Relaxed structures: BaYCuNiO5

In BaYCuNiO5, every Cu atom was replaced by Cr, Fe or Pd. Each began in the structure of BaYCuNiO5, and the atoms and the lattice relaxed within its symmetry.

BaYCuNiO5 (P4mm), relaxed in r2SCAN (VASP):
{"group": "P4mm", "cell": {"a": 3.845, "c": 7.405}, "sites": [["Ba", "1a", 0, 0, 0.9972], ["Cu", "1b", 0.5, 0.5, 0.728], ["Ni", "1b", 0.5, 0.5, 0.2646], ["O", "1b", 0.5, 0.5, 0.0102], ["O", "2c", 0, 0.5, 0.3078], ["O", "2c", 0, 0.5, 0.69], ["Y", "1a", 0, 0, 0.5031]]}

BaYCuNiO5 (P4mm), relaxed in PBEsol (VASP):
{"group": "P4mm", "cell": {"a": 3.823, "c": 7.35}, "sites": [["Ba", "1a", 0, 0, 0.9973], ["Cu", "1b", 0.5, 0.5, 0.7291], ["Ni", "1b", 0.5, 0.5, 0.2635], ["O", "1b", 0.5, 0.5, 0.0086], ["O", "2c", 0, 0.5, 0.3082], ["O", "2c", 0, 0.5, 0.6903], ["Y", "1a", 0, 0, 0.5029]]}

BaYCuNiO5 (P4mm), relaxed in r2SCAN-L (VASP):
{"group": "P4mm", "cell": {"a": 3.853, "c": 7.423}, "sites": [["Ba", "1a", 0, 0, 0.9972], ["Cu", "1b", 0.5, 0.5, 0.7271], ["Ni", "1b", 0.5, 0.5, 0.2652], ["O", "1b", 0.5, 0.5, 0.01], ["O", "2c", 0, 0.5, 0.3087], ["O", "2c", 0, 0.5, 0.6894], ["Y", "1a", 0, 0, 0.5029]]}

BaYCrNiO5 (P4mm), spin-polarized, relaxed in PBEsol (VASP):
{"group": "P4mm", "cell": {"a": 3.8, "c": 7.573}, "sites": [["Ba", "1a", 0, 0, 0.0221], ["Cr", "1b", 0.5, 0.5, 0.7229], ["Ni", "1b", 0.5, 0.5, 0.3211], ["O", "1b", 0.5, 0.5, 0.9601], ["O", "2c", 0, 0.5, 0.3065], ["O", "2c", 0, 0.5, 0.684], ["Y", "1a", 0, 0, 0.4914]]}

BaYFeNiO5 (P4mm), spin-polarized, relaxed in PBEsol (VASP) (doubtful):
{"group": "P4mm", "cell": {"a": 3.839, "c": 7.317}, "sites": [["Ba", "1a", 0, 0, 0.0107], ["Fe", "1b", 0.5, 0.5, 0.7359], ["Ni", "1b", 0.5, 0.5, 0.2656], ["O", "1b", 0.5, 0.5, 0.9909], ["O", "2c", 0, 0.5, 0.3085], ["O", "2c", 0, 0.5, 0.6926], ["Y", "1a", 0, 0, 0.4933]]}

BaYPdNiO5 (P4mm), relaxed in PBEsol (VASP):
{"group": "P4mm", "cell": {"a": 3.872, "c": 7.577}, "sites": [["Ba", "1a", 0, 0, 0.0142], ["Ni", "1b", 0.5, 0.5, 0.2724], ["O", "1b", 0.5, 0.5, 0.0212], ["O", "2c", 0, 0.5, 0.3101], ["O", "2c", 0, 0.5, 0.6758], ["Pd", "1b", 0.5, 0.5, 0.7293], ["Y", "1a", 0, 0, 0.4899]]}

BaYPdNiO5 (P4mm), relaxed in r2SCAN-L (VASP):
{"group": "P4mm", "cell": {"a": 3.913, "c": 7.632}, "sites": [["Ba", "1a", 0, 0, 0.0125], ["Ni", "1b", 0.5, 0.5, 0.2747], ["O", "1b", 0.5, 0.5, 0.0242], ["O", "2c", 0, 0.5, 0.3102], ["O", "2c", 0, 0.5, 0.6749], ["Pd", "1b", 0.5, 0.5, 0.7266], ["Y", "1a", 0, 0, 0.4905]]}

BaYPdNiO5 (P4mm), held on the lattice of BaYCuNiO5, relaxed in r2SCAN (VASP):
{"group": "P4mm", "cell": {"a": 3.845, "c": 7.405}, "sites": [["Ba", "1a", 0, 0, 0.0088], ["Ni", "1b", 0.5, 0.5, 0.2774], ["O", "1b", 0.5, 0.5, 0.0228], ["O", "2c", 0, 0.5, 0.3073], ["O", "2c", 0, 0.5, 0.6794], ["Pd", "1b", 0.5, 0.5, 0.7265], ["Y", "1a", 0, 0, 0.4897]]}

BaYPdNiO5 (P4mm), held on the lattice of BaYCuNiO5, relaxed in PBEsol (VASP):
{"group": "P4mm", "cell": {"a": 3.823, "c": 7.351}, "sites": [["Ba", "1a", 0, 0, 0.0105], ["Ni", "1b", 0.5, 0.5, 0.2763], ["O", "1b", 0.5, 0.5, 0.0204], ["O", "2c", 0, 0.5, 0.3076], ["O", "2c", 0, 0.5, 0.6789], ["Pd", "1b", 0.5, 0.5, 0.7291], ["Y", "1a", 0, 0, 0.4893]]}
